Relaxed structures: Ta3Zn2N

Films of Ta3Zn2N with (001) faces were cut to different thicknesses. Each has the bulk's composition, and bare surfaces. Indices refer to the conventional cell of the ordered crystal (P4132). The in-plane lattice was held at the bulk's, and all atoms relaxed.

Ta3Zn2N (P4132), relaxed in PBEsol:
{"group": "P4_132", "cell": {"a": 6.916}, "sites": [["N", "4a", 0.125, 0.625, 0.875], ["Ta", "12d", 0.0422, 0.875, 0.7078], ["Zn", "8c", 0.0712, 0.0712, 0.0712]]}

Ta3Zn2N (P4132), relaxed in r2SCAN+rVV10:
{"group": "P4_132", "cell": {"a": 6.932}, "sites": [["N", "4a", 0.125, 0.625, 0.875], ["Ta", "12d", 0.0425, 0.875, 0.7075], ["Zn", "8c", 0.0716, 0.0716, 0.0716]]}

The (001) surface of Ta3Zn2N (P4132), 3.5 Å film, relaxed in r2SCAN:
12
Lattice="6.9513 0 0 0 6.9513 0 0 0 15.8744" pbc="T T F"
Ta 0.108 4.197 6.611
Zn 4.681 5.784 6.737
N 6.198 2.465 7.114
Ta 2.075 6.476 7.27
Zn 2.916 3.851 7.384
Ta 4.473 1.528 7.633
Ta 0.997 1.948 8.241
Zn 6.391 6.576 8.49
Ta 5.551 3.951 8.604
N 2.722 1.011 8.76
Zn 1.206 4.643 9.138
Ta 3.584 6.23 9.264

The (001) surface of Ta3Zn2N (P4132), 3.5 Å film, relaxed in PBEsol:
12
Lattice="6.9163 0 0 0 6.9163 0 0 0 15.8744" pbc="T T F"
Ta 0.105 4.194 6.621
Zn 4.662 5.762 6.729
N 6.161 2.465 7.104
Ta 2.068 6.449 7.269
Zn 2.908 3.829 7.404
Ta 4.445 1.516 7.642
Ta 0.986 1.942 8.232
Zn 6.366 6.545 8.47
Ta 5.526 3.926 8.605
N 2.703 0.993 8.771
Zn 1.204 4.613 9.146
Ta 3.563 6.18 9.254

The (001) surface of Ta3Zn2N (P4132), 3.5 Å film, relaxed in r2SCAN+rVV10:
12
Lattice="6.932 0 0 0 6.932 0 0 0 15.8744" pbc="T T F"
Ta 0.105 4.195 6.614
Zn 4.669 5.767 6.739
N 6.184 2.459 7.112
Ta 2.068 6.462 7.263
Zn 2.908 3.841 7.385
Ta 4.459 1.522 7.631
Ta 0.993 1.944 8.244
Zn 6.374 6.557 8.489
Ta 5.534 3.936 8.612
N 2.718 1.007 8.763
Zn 1.203 4.631 9.135
Ta 3.571 6.203 9.261

The (001) surface of Ta3Zn2N (P4132), 5.2 Å film, relaxed in r2SCAN:
18
Lattice="6.9513 0 0 0 6.9513 0 0 0 17.6035" pbc="T T F"
Ta 0.069 4.294 6.581
Zn 4.636 5.716 6.83
N 6.115 2.617 7.084
Zn 2.833 3.939 7.274
Ta 2.105 6.582 7.365
Ta 4.476 1.481 7.682
Ta 0.961 2.064 8.105
Zn 6.473 6.457 8.347
N 2.744 1.006 8.802
Ta 5.547 3.809 8.802
Zn 1.244 4.735 9.256
Ta 3.802 6.175 9.498
Ta 3.218 2.738 9.921
Ta 1.368 0.367 10.239
Zn 5.677 1.095 10.33
N 4.355 4.377 10.52
Zn 0.503 2.898 10.774
Ta 6.032 5.283 11.022

The (001) surface of Ta3Zn2N (P4132), 5.2 Å film, relaxed in PBEsol:
18
Lattice="6.9163 0 0 0 6.9163 0 0 0 17.6035" pbc="T T F"
Ta 0.091 4.269 6.589
Zn 4.623 5.677 6.833
N 6.08 2.619 7.069
Zn 2.84 3.902 7.311
Ta 2.104 6.522 7.376
Ta 4.442 1.487 7.684
Ta 0.947 2.04 8.109
Zn 6.443 6.432 8.334
N 2.724 0.995 8.802
Ta 5.522 3.793 8.802
Zn 1.244 4.714 9.27
Ta 3.769 6.134 9.494
Ta 3.216 2.713 9.919
Ta 1.335 0.375 10.227
Zn 5.631 1.111 10.292
N 4.348 4.35 10.534
Zn 0.49 2.894 10.771
Ta 5.998 5.279 11.014

The (001) surface of Ta3Zn2N (P4132), 5.2 Å film, relaxed in r2SCAN+rVV10:
18
Lattice="6.932 0 0 0 6.932 0 0 0 17.6035" pbc="T T F"
Ta 0.072 4.287 6.581
Zn 4.625 5.7 6.833
N 6.098 2.611 7.081
Zn 2.83 3.926 7.286
Ta 2.096 6.561 7.362
Ta 4.463 1.476 7.681
Ta 0.955 2.057 8.109
Zn 6.454 6.441 8.35
N 2.734 1.001 8.802
Ta 5.533 3.8 8.802
Zn 1.242 4.721 9.253
Ta 3.79 6.154 9.495
Ta 3.209 2.73 9.923
Ta 1.362 0.363 10.242
Zn 5.659 1.097 10.318
N 4.344 4.365 10.522
Zn 0.501 2.892 10.771
Ta 6.02 5.271 11.023

The (001) surface of Ta3Zn2N (P4132), 6.9 Å film, relaxed in r2SCAN:
24
Lattice="6.9513 0 0 0 6.9513 0 0 0 19.3327" pbc="T T F"
Ta 0.054 4.316 6.645
Zn 4.636 5.726 6.8
N 6.066 2.658 7.077
Zn 2.793 3.927 7.252
Ta 2.088 6.585 7.285
Ta 4.481 1.48 7.602
Ta 0.863 2.011 8.129
Zn 6.477 6.459 8.408
N 2.688 0.931 8.734
Ta 5.517 3.797 8.889
Zn 1.243 4.685 9.207
Ta 3.779 6.085 9.45
Ta 3.173 2.61 9.883
Zn 5.708 1.209 10.126
Ta 1.434 0.321 10.444
N 4.264 4.406 10.599
Zn 0.475 2.984 10.925
Ta 6.088 5.486 11.204
Ta 2.471 4.956 11.73
Ta 4.863 3.11 12.047
Zn 4.158 0.451 12.081
N 0.885 6.134 12.256
Zn 2.315 2.25 12.533
Ta 6.897 0.84 12.687

The (001) surface of Ta3Zn2N (P4132), 6.9 Å film, relaxed in PBEsol:
24
Lattice="6.9163 0 0 0 6.9163 0 0 0 19.3327" pbc="T T F"
Ta 0.08 4.304 6.665
Zn 4.618 5.687 6.811
N 6.037 2.664 7.083
Zn 2.799 3.893 7.275
Ta 2.076 6.533 7.297
Ta 4.461 1.476 7.62
Ta 0.856 1.997 8.139
Zn 6.446 6.431 8.405
N 2.672 0.931 8.735
Ta 5.489 3.776 8.897
Zn 1.241 4.662 9.218
Ta 3.756 6.06 9.444
Ta 3.161 2.602 9.889
Zn 5.675 1.204 10.115
Ta 1.428 0.318 10.436
N 4.245 4.389 10.598
Zn 0.47 2.973 10.927
Ta 6.061 5.455 11.194
Ta 2.455 4.934 11.713
Ta 4.841 3.075 12.036
Zn 4.117 0.435 12.058
N 0.88 6.122 12.25
Zn 2.298 2.229 12.522
Ta 6.836 0.846 12.667

The (001) surface of Ta3Zn2N (P4132), 6.9 Å film, relaxed in r2SCAN+rVV10:
24
Lattice="6.932 0 0 0 6.932 0 0 0 19.3327" pbc="T T F"
Ta 0.058 4.307 6.646
Zn 4.627 5.71 6.805
N 6.052 2.65 7.079
Zn 2.794 3.916 7.271
Ta 2.076 6.562 7.285
Ta 4.467 1.474 7.602
Ta 0.862 2.007 8.134
Zn 6.457 6.442 8.414
N 2.68 0.927 8.734
Ta 5.503 3.786 8.89
Zn 1.24 4.674 9.209
Ta 3.769 6.068 9.445
Ta 3.163 2.602 9.888
Zn 5.692 1.208 10.124
Ta 1.429 0.32 10.443
N 4.252 4.393 10.599
Zn 0.475 2.976 10.919
Ta 6.07 5.473 11.198
Ta 2.465 4.94 11.73
Ta 4.856 3.096 12.048
Zn 4.138 0.45 12.062
N 0.88 6.116 12.254
Zn 2.305 2.244 12.528
Ta 6.874 0.841 12.686
